Relaxed structures: La4CoTe2

Films of La4CoTe2 with (100) faces were cut to different thicknesses. Each has the bulk's composition, and bare surfaces. Indices refer to the conventional cell of the ordered crystal (I4/mmm). The in-plane lattice was held at the bulk's, and all atoms relaxed.

La4CoTe2 (I4/mmm), relaxed in PBEsol:
{"group": "I4/mmm", "cell": {"a": 4.836, "c": 17.617}, "sites": [["Co", "2a", 0, 0, 0], ["La", "4c", 0, 0.5, 0], ["La", "4e", 0, 0, 0.1722], ["Te", "4e", 0, 0, 0.3602]]}

The (100) surface of La4CoTe2 (I4/mmm), 4.8 Å film, relaxed in r2SCAN:
14
Lattice="18.0116 0 0 0 4.8915 0 0 0 15.4178" pbc="T T F"
La 0 0 5.968
Te 2.328 2.446 6.264
Te 15.683 2.446 6.264
La 9.006 0 6.356
Co 9.006 2.446 6.86
La 6.132 2.446 7.108
La 11.88 2.446 7.108
La 2.874 0 8.31
La 15.138 0 8.31
Co 0 0 8.558
La 0 2.446 9.062
Te 6.678 0 9.154
Te 11.334 0 9.154
La 9.006 2.446 9.45

The (100) surface of La4CoTe2 (I4/mmm), 4.8 Å film, relaxed in PBEsol:
14
Lattice="17.6155 0 0 0 4.8365 0 0 0 15.4178" pbc="T T F"
La 0 0 5.981
Te 2.245 2.418 6.329
Te 15.37 2.418 6.329
La 8.808 0 6.399
Co 8.808 2.418 6.853
La 5.942 2.418 7.106
La 11.673 2.418 7.106
La 2.866 0 8.312
La 14.75 0 8.312
Co 0 0 8.565
La 0 2.418 9.018
Te 6.562 0 9.089
Te 11.053 0 9.089
La 8.808 2.418 9.436

The (100) surface of La4CoTe2 (I4/mmm), 7.3 Å film, relaxed in r2SCAN:
21
Lattice="18.0116 0 0 0 4.8915 0 0 0 17.8355" pbc="T T F"
La 9.006 0 6.095
La 0 0 6.276
Co 9.006 2.446 6.526
Te 2.433 2.446 6.551
Te 15.578 2.446 6.551
La 5.887 2.446 6.925
La 12.124 2.446 6.925
Co 0 0 8.918
La 2.964 0 8.918
Te 6.514 0 8.918
Te 11.497 0 8.918
La 15.048 0 8.918
La 0 2.446 8.918
La 9.006 2.446 8.918
La 5.887 2.446 10.911
La 12.124 2.446 10.911
Te 2.433 2.446 11.284
Co 9.006 2.446 11.31
Te 15.578 2.446 11.284
La 0 0 11.559
La 9.006 0 11.741

The (100) surface of La4CoTe2 (I4/mmm), 7.3 Å film, relaxed in PBEsol:
21
Lattice="17.6155 0 0 0 4.8365 0 0 0 17.8355" pbc="T T F"
La 8.808 0 6.195
La 0 0 6.34
Co 8.808 2.418 6.536
Te 2.392 2.418 6.624
Te 15.224 2.418 6.624
La 5.76 2.418 6.951
La 11.856 2.418 6.951
Co 0 0 8.918
La 2.979 0 8.918
Te 6.443 0 8.918
Te 11.172 0 8.918
La 14.637 0 8.918
La 0 2.418 8.918
La 8.808 2.418 8.918
La 5.76 2.418 10.885
La 11.856 2.418 10.885
Te 2.392 2.418 11.211
Te 15.224 2.418 11.211
Co 8.808 2.418 11.3
La 0 0 11.495
La 8.808 0 11.641

The (100) surface of La4CoTe2 (I4/mmm), 9.7 Å film, relaxed in r2SCAN:
28
Lattice="18.0116 0 0 0 4.8915 0 0 0 20.2533" pbc="T T F"
La 9.006 0 5.911
La 0 0 6.36
Co 9.006 2.446 6.409
Te 2.478 2.446 6.636
Te 15.534 2.446 6.636
La 5.877 2.446 6.857
La 12.134 2.446 6.857
La 9.006 2.446 8.745
Co 0 0 8.856
Te 6.485 0 8.948
Te 11.527 0 8.948
La 3.047 0 9.009
La 14.965 0 9.009
La 0 2.446 8.981
La 5.959 2.446 11.244
La 12.053 2.446 11.244
La 9.006 0 11.272
Te 2.521 2.446 11.305
Te 15.491 2.446 11.305
Co 9.006 2.446 11.398
La 0 0 11.508
La 3.129 0 13.396
La 14.883 0 13.396
Te 6.528 0 13.617
Te 11.484 0 13.617
Co 0 0 13.844
La 9.006 2.446 13.894
La 0 2.446 14.342

The (100) surface of La4CoTe2 (I4/mmm), 9.7 Å film, relaxed in PBEsol:
28
Lattice="17.6155 0 0 0 4.8365 0 0 0 20.2533" pbc="T T F"
La 8.808 0 6.098
La 0 0 6.336
Co 8.808 2.418 6.506
Te 2.427 2.418 6.668
Te 15.188 2.418 6.668
La 5.741 2.418 6.969
La 11.874 2.418 6.969
Co 0 0 8.841
La 8.808 2.418 8.847
La 0 2.418 8.921
La 2.999 0 8.998
Te 6.381 0 9.004
Te 11.235 0 9.004
La 14.617 0 8.998
Te 2.427 2.418 11.249
Te 15.189 2.418 11.249
La 8.808 0 11.332
La 5.809 2.418 11.255
La 11.807 2.418 11.255
La 0 0 11.406
Co 8.808 2.418 11.412
La 3.067 0 13.285
La 14.549 0 13.285
Te 6.38 0 13.585
Te 11.235 0 13.585
Co 0 0 13.747
La 8.808 2.418 13.917
La 0 2.418 14.155

The (100) surface of La4CoTe2 (I4/mmm), 12.1 Å film, relaxed in r2SCAN:
35
Lattice="18.0116 0 0 0 4.8915 0 0 0 22.671" pbc="T T F"
La 9.006 0 5.958
La 0 0 6.295
Co 9.006 2.446 6.45
Te 2.496 2.446 6.644
Te 15.516 2.446 6.644
La 5.901 2.446 6.894
La 12.11 2.446 6.894
Co 0 0 8.768
La 9.006 2.446 8.805
La 0 2.446 8.935
La 3.073 0 8.955
Te 6.474 0 9.006
Te 11.537 0 9.006
La 14.939 0 8.955
La 0 0 11.336
La 9.006 0 11.336
Te 2.517 2.446 11.336
La 5.924 2.446 11.336
Co 9.006 2.446 11.336
La 12.088 2.446 11.336
Te 15.494 2.446 11.336
La 3.073 0 13.716
Te 6.474 0 13.665
Te 11.537 0 13.665
La 14.939 0 13.716
La 0 2.446 13.736
Co 0 0 13.903
La 9.006 2.446 13.866
La 5.901 2.446 15.777
La 12.11 2.446 15.777
Te 2.496 2.446 16.027
Te 15.516 2.446 16.027
Co 9.006 2.446 16.222
La 0 0 16.376
La 9.006 0 16.713

The (100) surface of La4CoTe2 (I4/mmm), 12.1 Å film, relaxed in PBEsol:
35
Lattice="17.6155 0 0 0 4.8365 0 0 0 22.671" pbc="T T F"
La 8.808 0 6.064
La 0 0 6.336
Co 8.808 2.418 6.489
Te 2.434 2.418 6.742
Te 15.181 2.418 6.742
La 5.761 2.418 6.991
La 11.855 2.418 6.991
Co 0 0 8.802
La 8.808 2.418 8.843
La 3.024 0 9.01
Te 6.364 0 9.04
Te 11.252 0 9.04
La 14.591 0 9.01
La 0 2.418 8.971
La 0 0 11.336
La 8.808 0 11.336
Te 2.448 2.418 11.336
La 5.798 2.418 11.336
Co 8.808 2.418 11.336
La 11.817 2.418 11.336
Te 15.167 2.418 11.336
Te 6.364 0 13.632
Te 11.252 0 13.632
La 3.024 0 13.661
La 14.591 0 13.661
La 0 2.418 13.7
La 8.808 2.418 13.828
Co 0 0 13.869
La 5.761 2.418 15.68
La 11.855 2.418 15.68
Te 2.434 2.418 15.929
Te 15.181 2.418 15.929
Co 8.808 2.418 16.182
La 0 0 16.335
La 8.808 0 16.607
